Tetragonal Na2Al2SiGe from first principles

The starting structure is that of NaAlSi (P4/nmm), with half of the Si replaced by Ge in one ordered arrangement.

The geometry is from PBE (VASP, 500 eV cutoff) under symmetry constraints. Values from the machine-learned potential PET-OMat-S follow a separate relaxation.

Computing times, on virtual CPUs of a shared server
Method | k-points | One run
PBE (VASP) | 8×8×5 | 3.4 min on 1 CPU
revTPSS (VASP) | 8×8×5 | 5.3 min on 1 CPU
PET-OMat-S | n/a | under 1 s on 1 CPU
One run is the wall time to compute the 6-atom cell from scratch, at fixed geometry with those k-points, plus any analysis of its bands, orbitals and charges, which differs between methods.

The density of states is a broadened average over interpolated bands, and can be 20% or more from the value at the Fermi level itself.

data_Na2Al2SiGe
_symmetry_space_group_name_H-M 'P4mm'
_symmetry_Int_Tables_number 99
_cell_length_a 4.162
_cell_length_b 4.162
_cell_length_c 7.39
_cell_angle_alpha 90
_cell_angle_beta 90
_cell_angle_gamma 90
loop_
_atom_site_label
_atom_site_fract_x
_atom_site_fract_y
_atom_site_fract_z
Na1 0.5 0.5 0.6387
Na2 0 0 0.3631
Al1 0 0.5 0.9971
Si1 0 0 0.7904
Ge1 0.5 0.5 0.2137

Formation energy (eV/atom): PBE gives −0.149, PET-OMat-S gives −0.153
Volume per atom (Å³): PBE gives 21.34, PET-OMat-S gives 21.34
Bulk modulus (GPa): PET-OMat-S gives 38
Density of states at E_F (states/eV per atom): PBE gives 0.16

It has no band gap in PBE. Local-orbital PBE in the program CP2K has no result, as it failed a test of convergence.

At 0 K, PET-OMat-S finds no imaginary vibration in a supercell of 24 atoms.